Relaxed structures: Al8C2S7O

Biaxial strain was applied to Al8C2S7O in the (010) plane. Positive strain is tensile. Indices refer to the conventional cell of the ordered crystal (Cm). The atoms and the rest of the lattice relaxed, so that the only stress is the imposed one.

Al8C2S7O (Cm), relaxed in MS-PBEl (VASP):
{"group": "Cm", "cell": {"a": 10.031, "b": 6.721, "c": 10.195, "beta": 94.23}, "sites": [["Al", "2a", 0.0928, 0, 0.9915], ["Al", "2a", 0.1156, 0.5, 0.3967], ["Al", "2a", 0.3771, 0, 0.9157], ["Al", "2a", 0.4131, 0.5, 0.4672], ["Al", "4b", 0.175, 0.2441, 0.7214], ["Al", "4b", 0.304, 0.2326, 0.2138], ["C", "2a", 0.1959, 0, 0.83], ["C", "2a", 0.281, 0.5, 0.3034], ["O", "2a", 0.2091, 0, 0.1372], ["S", "2a", 0.0598, 0.5, 0.8024], ["S", "2a", 0.3352, 0.5, 0.6795], ["S", "2a", 0.3897, 0, 0.357], ["S", "4b", 0.0941, 0.2167, 0.5085], ["S", "4b", 0.4422, 0.2584, 0.0453]]}

Al8C2S7O (Cm), -1.5% biaxial strain in the (010) plane, relaxed in HSE06 (VASP):
{"group": "Cm", "cell": {"a": 9.822, "b": 6.722, "c": 9.933, "beta": 94.43}, "sites": [["Al", "2a", 0.0904, 0, 0.9915], ["Al", "2a", 0.1127, 0.5, 0.3949], ["Al", "2a", 0.3779, 0, 0.9176], ["Al", "2a", 0.4144, 0.5, 0.4674], ["Al", "4b", 0.1758, 0.2435, 0.7206], ["Al", "4b", 0.3012, 0.2306, 0.2177], ["C", "2a", 0.1945, 0, 0.8299], ["C", "2a", 0.2805, 0.5, 0.3024], ["O", "2a", 0.2093, 0, 0.139], ["S", "2a", 0.0447, 0.5, 0.7808], ["S", "2a", 0.3395, 0.5, 0.6853], ["S", "2a", 0.384, 0, 0.3679], ["S", "4b", 0.101, 0.2112, 0.5017], ["S", "4b", 0.4481, 0.2534, 0.0509]]}

Al8C2S7O (Cm), -1.5% biaxial strain in the (010) plane, relaxed in PBEsol (VASP):
{"group": "Cm", "cell": {"a": 9.766, "b": 6.738, "c": 9.844, "beta": 94.85}, "sites": [["Al", "2a", 0.0879, 0, 0.99], ["Al", "2a", 0.1099, 0.5, 0.392], ["Al", "2a", 0.3785, 0, 0.9193], ["Al", "2a", 0.414, 0.5, 0.4682], ["Al", "4b", 0.1748, 0.2446, 0.7197], ["Al", "4b", 0.3, 0.2296, 0.22], ["C", "2a", 0.1932, 0, 0.8293], ["C", "2a", 0.2799, 0.5, 0.3011], ["O", "2a", 0.2112, 0, 0.1384], ["S", "2a", 0.0322, 0.5, 0.7654], ["S", "2a", 0.3419, 0.5, 0.6906], ["S", "2a", 0.3798, 0, 0.3764], ["S", "4b", 0.105, 0.2076, 0.4967], ["S", "4b", 0.4559, 0.2477, 0.0575]]}

Al8C2S7O (Cm), -1.5% biaxial strain in the (010) plane, relaxed in r2SCAN (VASP):
{"group": "Cm", "cell": {"a": 9.809, "b": 6.734, "c": 9.923, "beta": 94.51}, "sites": [["Al", "2a", 0.0895, 0, 0.991], ["Al", "2a", 0.1125, 0.5, 0.3944], ["Al", "2a", 0.378, 0, 0.9176], ["Al", "2a", 0.4154, 0.5, 0.4673], ["Al", "4b", 0.1767, 0.2438, 0.7207], ["Al", "4b", 0.3002, 0.2304, 0.2177], ["C", "2a", 0.1944, 0, 0.8297], ["C", "2a", 0.2807, 0.5, 0.3023], ["O", "2a", 0.2082, 0, 0.1392], ["S", "2a", 0.0454, 0.5, 0.7815], ["S", "2a", 0.3411, 0.5, 0.6858], ["S", "2a", 0.3836, 0, 0.368], ["S", "4b", 0.1014, 0.2119, 0.5016], ["S", "4b", 0.4473, 0.2538, 0.0508]]}

Al8C2S7O (Cm), -1.5% biaxial strain in the (010) plane, relaxed in MS-PBEl (VASP):
{"group": "Cm", "cell": {"a": 9.88, "b": 6.774, "c": 10.042, "beta": 94.24}, "sites": [["Al", "2a", 0.0904, 0, 0.9909], ["Al", "2a", 0.1139, 0.5, 0.3966], ["Al", "2a", 0.3773, 0, 0.9171], ["Al", "2a", 0.4144, 0.5, 0.4669], ["Al", "4b", 0.1763, 0.2436, 0.7207], ["Al", "4b", 0.3017, 0.2316, 0.2163], ["C", "2a", 0.1948, 0, 0.8289], ["C", "2a", 0.2808, 0.5, 0.3025], ["O", "2a", 0.2081, 0, 0.1384], ["S", "2a", 0.0552, 0.5, 0.7942], ["S", "2a", 0.3385, 0.5, 0.6823], ["S", "2a", 0.3857, 0, 0.363], ["S", "4b", 0.0984, 0.2136, 0.5042], ["S", "4b", 0.4441, 0.2562, 0.0476]]}

Al8C2S7O (Cm), -0.75% biaxial strain in the (010) plane, relaxed in HSE06 (VASP):
{"group": "Cm", "cell": {"a": 9.896, "b": 6.698, "c": 10.008, "beta": 94.43}, "sites": [["Al", "2a", 0.0917, 0, 0.9916], ["Al", "2a", 0.1135, 0.5, 0.395], ["Al", "2a", 0.3776, 0, 0.9171], ["Al", "2a", 0.4136, 0.5, 0.4675], ["Al", "4b", 0.1755, 0.2436, 0.7208], ["Al", "4b", 0.3022, 0.2311, 0.2164], ["C", "2a", 0.1951, 0, 0.8303], ["C", "2a", 0.2804, 0.5, 0.3029], ["O", "2a", 0.2097, 0, 0.1382], ["S", "2a", 0.0483, 0.5, 0.7866], ["S", "2a", 0.3381, 0.5, 0.6836], ["S", "2a", 0.3857, 0, 0.3648], ["S", "4b", 0.0989, 0.2126, 0.5038], ["S", "4b", 0.4465, 0.255, 0.0494]]}

Al8C2S7O (Cm), -0.75% biaxial strain in the (010) plane, relaxed in PBEsol (VASP):
{"group": "Cm", "cell": {"a": 9.84, "b": 6.712, "c": 9.919, "beta": 94.85}, "sites": [["Al", "2a", 0.0893, 0, 0.9905], ["Al", "2a", 0.111, 0.5, 0.3925], ["Al", "2a", 0.3781, 0, 0.9187], ["Al", "2a", 0.4136, 0.5, 0.4683], ["Al", "4b", 0.1744, 0.2446, 0.72], ["Al", "4b", 0.3012, 0.23, 0.219], ["C", "2a", 0.1935, 0, 0.83], ["C", "2a", 0.28, 0.5, 0.3018], ["O", "2a", 0.2116, 0, 0.1381], ["S", "2a", 0.0337, 0.5, 0.7685], ["S", "2a", 0.3405, 0.5, 0.6889], ["S", "2a", 0.3815, 0, 0.3739], ["S", "4b", 0.1037, 0.2084, 0.4986], ["S", "4b", 0.4542, 0.2493, 0.056]]}

Al8C2S7O (Cm), -0.75% biaxial strain in the (010) plane, relaxed in r2SCAN (VASP):
{"group": "Cm", "cell": {"a": 9.883, "b": 6.709, "c": 9.999, "beta": 94.51}, "sites": [["Al", "2a", 0.0908, 0, 0.9912], ["Al", "2a", 0.1133, 0.5, 0.3945], ["Al", "2a", 0.3777, 0, 0.917], ["Al", "2a", 0.4147, 0.5, 0.4675], ["Al", "4b", 0.1763, 0.2439, 0.721], ["Al", "4b", 0.3013, 0.231, 0.2165], ["C", "2a", 0.1949, 0, 0.8302], ["C", "2a", 0.2806, 0.5, 0.3029], ["O", "2a", 0.2087, 0, 0.1384], ["S", "2a", 0.0481, 0.5, 0.7861], ["S", "2a", 0.3398, 0.5, 0.6845], ["S", "2a", 0.3851, 0, 0.3651], ["S", "4b", 0.0995, 0.2132, 0.5036], ["S", "4b", 0.446, 0.2552, 0.0495]]}

Al8C2S7O (Cm), -0.75% biaxial strain in the (010) plane, relaxed in MS-PBEl (VASP):
{"group": "Cm", "cell": {"a": 9.956, "b": 6.747, "c": 10.119, "beta": 94.24}, "sites": [["Al", "2a", 0.0916, 0, 0.991], ["Al", "2a", 0.1146, 0.5, 0.3965], ["Al", "2a", 0.3773, 0, 0.9164], ["Al", "2a", 0.4136, 0.5, 0.467], ["Al", "4b", 0.1758, 0.2439, 0.721], ["Al", "4b", 0.3027, 0.2321, 0.2149], ["C", "2a", 0.1955, 0, 0.8293], ["C", "2a", 0.2807, 0.5, 0.3029], ["O", "2a", 0.2085, 0, 0.1376], ["S", "2a", 0.0586, 0.5, 0.7996], ["S", "2a", 0.337, 0.5, 0.6807], ["S", "2a", 0.3874, 0, 0.36], ["S", "4b", 0.0961, 0.2152, 0.5064], ["S", "4b", 0.443, 0.2574, 0.0464]]}

Al8C2S7O (Cm), +0.75% biaxial strain in the (010) plane, relaxed in HSE06 (VASP):
{"group": "Cm", "cell": {"a": 10.046, "b": 6.646, "c": 10.16, "beta": 94.43}, "sites": [["Al", "2a", 0.094, 0, 0.9915], ["Al", "2a", 0.115, 0.5, 0.3951], ["Al", "2a", 0.3773, 0, 0.9156], ["Al", "2a", 0.4119, 0.5, 0.4673], ["Al", "4b", 0.1747, 0.2441, 0.7214], ["Al", "4b", 0.304, 0.2323, 0.2134], ["C", "2a", 0.1965, 0, 0.8307], ["C", "2a", 0.2802, 0.5, 0.3035], ["O", "2a", 0.2104, 0, 0.1365], ["S", "2a", 0.0575, 0.5, 0.8007], ["S", "2a", 0.335, 0.5, 0.6799], ["S", "2a", 0.3894, 0, 0.358], ["S", "4b", 0.0935, 0.2165, 0.5084], ["S", "4b", 0.444, 0.258, 0.0467]]}

Al8C2S7O (Cm), +0.75% biaxial strain in the (010) plane, relaxed in PBEsol (VASP):
{"group": "Cm", "cell": {"a": 9.989, "b": 6.663, "c": 10.069, "beta": 94.85}, "sites": [["Al", "2a", 0.0919, 0, 0.9911], ["Al", "2a", 0.1131, 0.5, 0.3932], ["Al", "2a", 0.3773, 0, 0.9179], ["Al", "2a", 0.4125, 0.5, 0.4683], ["Al", "4b", 0.1739, 0.2446, 0.7207], ["Al", "4b", 0.3034, 0.231, 0.2166], ["C", "2a", 0.1945, 0, 0.8311], ["C", "2a", 0.2801, 0.5, 0.3029], ["O", "2a", 0.2123, 0, 0.137], ["S", "2a", 0.039, 0.5, 0.7777], ["S", "2a", 0.3376, 0.5, 0.6854], ["S", "2a", 0.3852, 0, 0.3681], ["S", "4b", 0.1001, 0.2109, 0.5027], ["S", "4b", 0.4509, 0.2526, 0.0529]]}

Al8C2S7O (Cm), +0.75% biaxial strain in the (010) plane, relaxed in r2SCAN (VASP):
{"group": "Cm", "cell": {"a": 10.033, "b": 6.658, "c": 10.15, "beta": 94.51}, "sites": [["Al", "2a", 0.093, 0, 0.9915], ["Al", "2a", 0.1149, 0.5, 0.3946], ["Al", "2a", 0.3773, 0, 0.9157], ["Al", "2a", 0.4133, 0.5, 0.4677], ["Al", "4b", 0.1754, 0.2443, 0.7216], ["Al", "4b", 0.3033, 0.232, 0.2138], ["C", "2a", 0.196, 0, 0.831], ["C", "2a", 0.2806, 0.5, 0.3037], ["O", "2a", 0.2095, 0, 0.137], ["S", "2a", 0.0543, 0.5, 0.7964], ["S", "2a", 0.3368, 0.5, 0.6815], ["S", "2a", 0.3889, 0, 0.3588], ["S", "4b", 0.0951, 0.2165, 0.5078], ["S", "4b", 0.4439, 0.2576, 0.0471]]}

Al8C2S7O (Cm), +0.75% biaxial strain in the (010) plane, relaxed in MS-PBEl (VASP):
{"group": "Cm", "cell": {"a": 10.106, "b": 6.694, "c": 10.272, "beta": 94.24}, "sites": [["Al", "2a", 0.094, 0, 0.992], ["Al", "2a", 0.1166, 0.5, 0.3968], ["Al", "2a", 0.377, 0, 0.915], ["Al", "2a", 0.4125, 0.5, 0.4675], ["Al", "4b", 0.1743, 0.2443, 0.7218], ["Al", "4b", 0.3052, 0.233, 0.2126], ["C", "2a", 0.1963, 0, 0.8306], ["C", "2a", 0.2812, 0.5, 0.3039], ["O", "2a", 0.2098, 0, 0.1367], ["S", "2a", 0.0609, 0.5, 0.8052], ["S", "2a", 0.3334, 0.5, 0.6782], ["S", "2a", 0.3919, 0, 0.3541], ["S", "4b", 0.0919, 0.2183, 0.5105], ["S", "4b", 0.4417, 0.2592, 0.0444]]}

Al8C2S7O (Cm), +1.5% biaxial strain in the (010) plane, relaxed in HSE06 (VASP):
{"group": "Cm", "cell": {"a": 10.121, "b": 6.62, "c": 10.235, "beta": 94.43}, "sites": [["Al", "2a", 0.0952, 0, 0.9919], ["Al", "2a", 0.1162, 0.5, 0.3953], ["Al", "2a", 0.3771, 0, 0.915], ["Al", "2a", 0.4114, 0.5, 0.4675], ["Al", "4b", 0.174, 0.2444, 0.7218], ["Al", "4b", 0.3053, 0.2328, 0.2123], ["C", "2a", 0.1969, 0, 0.8313], ["C", "2a", 0.2805, 0.5, 0.304], ["O", "2a", 0.2111, 0, 0.136], ["S", "2a", 0.059, 0.5, 0.8038], ["S", "2a", 0.3331, 0.5, 0.6785], ["S", "2a", 0.3919, 0, 0.3548], ["S", "4b", 0.0912, 0.2182, 0.5105], ["S", "4b", 0.4433, 0.2589, 0.0456]]}

Al8C2S7O (Cm), +1.5% biaxial strain in the (010) plane, relaxed in PBEsol (VASP):
{"group": "Cm", "cell": {"a": 10.063, "b": 6.641, "c": 10.144, "beta": 94.85}, "sites": [["Al", "2a", 0.093, 0, 0.9907], ["Al", "2a", 0.1138, 0.5, 0.3933], ["Al", "2a", 0.3768, 0, 0.9175], ["Al", "2a", 0.4115, 0.5, 0.4679], ["Al", "4b", 0.174, 0.2447, 0.7208], ["Al", "4b", 0.304, 0.2317, 0.2149], ["C", "2a", 0.1953, 0, 0.8311], ["C", "2a", 0.2797, 0.5, 0.303], ["O", "2a", 0.2124, 0, 0.1359], ["S", "2a", 0.0461, 0.5, 0.7876], ["S", "2a", 0.3362, 0.5, 0.6831], ["S", "2a", 0.3869, 0, 0.3644], ["S", "4b", 0.0971, 0.2129, 0.5051], ["S", "4b", 0.4491, 0.2546, 0.0512]]}

Al8C2S7O (Cm), +1.5% biaxial strain in the (010) plane, relaxed in r2SCAN (VASP):
{"group": "Cm", "cell": {"a": 10.107, "b": 6.632, "c": 10.225, "beta": 94.51}, "sites": [["Al", "2a", 0.0942, 0, 0.9919], ["Al", "2a", 0.116, 0.5, 0.3948], ["Al", "2a", 0.3772, 0, 0.9151], ["Al", "2a", 0.4127, 0.5, 0.4679], ["Al", "4b", 0.1747, 0.2445, 0.7219], ["Al", "4b", 0.3044, 0.2325, 0.2126], ["C", "2a", 0.1965, 0, 0.8315], ["C", "2a", 0.2808, 0.5, 0.3041], ["O", "2a", 0.2101, 0, 0.1365], ["S", "2a", 0.0562, 0.5, 0.8001], ["S", "2a", 0.3351, 0.5, 0.6801], ["S", "2a", 0.3912, 0, 0.3556], ["S", "4b", 0.0928, 0.2182, 0.5098], ["S", "4b", 0.4431, 0.2586, 0.046]]}

Al8C2S7O (Cm), +1.5% biaxial strain in the (010) plane, relaxed in MS-PBEl (VASP):
{"group": "Cm", "cell": {"a": 10.181, "b": 6.668, "c": 10.348, "beta": 94.24}, "sites": [["Al", "2a", 0.0952, 0, 0.9925], ["Al", "2a", 0.1177, 0.5, 0.397], ["Al", "2a", 0.3769, 0, 0.9145], ["Al", "2a", 0.412, 0.5, 0.4678], ["Al", "4b", 0.1734, 0.2445, 0.7221], ["Al", "4b", 0.3066, 0.2335, 0.2117], ["C", "2a", 0.1966, 0, 0.8312], ["C", "2a", 0.2816, 0.5, 0.3045], ["O", "2a", 0.2107, 0, 0.1362], ["S", "2a", 0.0612, 0.5, 0.807], ["S", "2a", 0.3315, 0.5, 0.677], ["S", "2a", 0.3944, 0, 0.3512], ["S", "4b", 0.0898, 0.2199, 0.5123], ["S", "4b", 0.4414, 0.2599, 0.0436]]}

Al8C2S7O (Cm), +1.5% biaxial strain in the (010) plane, other dimensions held, relaxed in HSE06 (VASP):
{"group": "Cm", "cell": {"a": 10.121, "b": 6.671, "c": 10.235, "beta": 94.43}, "sites": [["Al", "2a", 0.095, 0, 0.9921], ["Al", "2a", 0.1166, 0.5, 0.3963], ["Al", "2a", 0.3774, 0, 0.9151], ["Al", "2a", 0.4118, 0.5, 0.4676], ["Al", "4b", 0.1738, 0.2442, 0.722], ["Al", "4b", 0.3053, 0.2328, 0.2124], ["C", "2a", 0.1968, 0, 0.831], ["C", "2a", 0.2808, 0.5, 0.3041], ["O", "2a", 0.2109, 0, 0.1362], ["S", "2a", 0.0603, 0.5, 0.8049], ["S", "2a", 0.3325, 0.5, 0.678], ["S", "2a", 0.3924, 0, 0.354], ["S", "4b", 0.0913, 0.2181, 0.5104], ["S", "4b", 0.4423, 0.2596, 0.0447]]}

Al8C2S7O (Cm), +1.5% biaxial strain in the (010) plane, other dimensions held, relaxed in PBEsol (VASP):
{"group": "Cm", "cell": {"a": 10.063, "b": 6.687, "c": 10.144, "beta": 94.85}, "sites": [["Al", "2a", 0.0928, 0, 0.9901], ["Al", "2a", 0.1136, 0.5, 0.394], ["Al", "2a", 0.377, 0, 0.9175], ["Al", "2a", 0.4113, 0.5, 0.4674], ["Al", "4b", 0.1744, 0.2445, 0.7207], ["Al", "4b", 0.3034, 0.2319, 0.2145], ["C", "2a", 0.1957, 0, 0.8302], ["C", "2a", 0.2793, 0.5, 0.3027], ["O", "2a", 0.212, 0, 0.1354], ["S", "2a", 0.0527, 0.5, 0.795], ["S", "2a", 0.3359, 0.5, 0.6818], ["S", "2a", 0.3866, 0, 0.3631], ["S", "4b", 0.096, 0.2135, 0.5053], ["S", "4b", 0.4478, 0.2557, 0.0501]]}

Al8C2S7O (Cm), +1.5% biaxial strain in the (010) plane, other dimensions held, relaxed in r2SCAN (VASP):
{"group": "Cm", "cell": {"a": 10.107, "b": 6.683, "c": 10.225, "beta": 94.51}, "sites": [["Al", "2a", 0.094, 0, 0.9921], ["Al", "2a", 0.1163, 0.5, 0.3958], ["Al", "2a", 0.3774, 0, 0.9152], ["Al", "2a", 0.4131, 0.5, 0.468], ["Al", "4b", 0.1745, 0.2443, 0.7222], ["Al", "4b", 0.3045, 0.2325, 0.2128], ["C", "2a", 0.1964, 0, 0.8312], ["C", "2a", 0.2811, 0.5, 0.3042], ["O", "2a", 0.2101, 0, 0.1366], ["S", "2a", 0.0573, 0.5, 0.8009], ["S", "2a", 0.3345, 0.5, 0.6797], ["S", "2a", 0.3916, 0, 0.3549], ["S", "4b", 0.0929, 0.218, 0.5097], ["S", "4b", 0.4423, 0.2591, 0.0452]]}

Al8C2S7O (Cm), +1.5% biaxial strain in the (010) plane, other dimensions held, relaxed in MS-PBEl (VASP):
{"group": "Cm", "cell": {"a": 10.181, "b": 6.721, "c": 10.348, "beta": 94.24}, "sites": [["Al", "2a", 0.095, 0, 0.9927], ["Al", "2a", 0.118, 0.5, 0.398], ["Al", "2a", 0.3771, 0, 0.9147], ["Al", "2a", 0.4125, 0.5, 0.4679], ["Al", "4b", 0.1732, 0.2443, 0.7224], ["Al", "4b", 0.3067, 0.2335, 0.2119], ["C", "2a", 0.1965, 0, 0.831], ["C", "2a", 0.2819, 0.5, 0.3046], ["O", "2a", 0.2106, 0, 0.1364], ["S", "2a", 0.0621, 0.5, 0.8075], ["S", "2a", 0.3309, 0.5, 0.6766], ["S", "2a", 0.3948, 0, 0.3504], ["S", "4b", 0.0899, 0.2197, 0.5122], ["S", "4b", 0.4405, 0.2605, 0.0428]]}
